ZrTi2AgN (P4/mmm)

The starting structure is a calculated one from the Alexandria database (agm001610798).

Structure relaxed by r2SCAN in our DFT code. Relaxed separately: PBEsol (our DFT code), the machine-learned potential PET-MAD-S 1.6 and the hybrid HSE06 (our DFT code).

Computing times, on virtual CPUs of a shared AMD EPYC server
Method | k-points | One run
r2SCAN (our DFT code) | 9×9×8 | 28 s on 1 CPU
r2SCAN (VASP) | 9×9×8 | not given
PBEsol (our DFT code) | 9×9×8 | 22 s on 1 CPU
OFR2 (VASP) | 9×9×8 | not given
r2SCAN+SOC (our DFT code) | 9×9×8 | 64 s on 1 CPU
HSE06 (our DFT code) | 9×9×8 | 32 s on 6 CPUs
PET-MAD-S 1.6 | n/a | under 1 s on 1 CPU
PBEsol+DMFT (w2dynamics) | 8×8×8 | not given
One run is the wall time to compute the 5-atom cell from scratch, at fixed geometry with those k-points, plus any analysis of its bands, orbitals and charges, which differs between methods. DMFT's k-points and times are for primitive cells, which can have fewer atoms, and one run covers its bands and all the iterations of its loop.

HSE06 tends to make a metal's bands too wide and its moments too large, so a GGA is often nearer to measurement. The density of states is a broadened average over interpolated bands, and can be 20% or more from the value at the Fermi level itself. The k-mesh alone can make changes of about 3% in the density of states, so its trend here is hardly resolved.

Property | r2SCAN | PBEsol | PET-MAD-S 1.6 | HSE06
Formation energy (eV/atom) | −0.846 | −0.874 | −0.825 | −0.796
Bulk modulus (GPa) | n/a | 172 | 156 | 174
Density of states within 0.4 eV of E_F (states/eV per atom) | 0.74 | 0.80 | n/a | 0.51
Shear modulus (GPa) | n/a | 88 | 61 | 101

At 0 K, PBEsol finds no imaginary vibration at the zone centre, though PET-MAD-S 1.6 finds it unstable, with imaginary vibration in a supercell of 40 atoms (down to 78i cm⁻¹).

The crystal is tetragonal, P4/mmm (No. 123), with a = 4.153 Å, c = 4.452 Å. Its sites are N 1b (0, 0, 1/2); Ti 2e (0, 1/2, 1/2); Zr 1a (0, 0, 0); Ag 1c (1/2, 1/2, 0).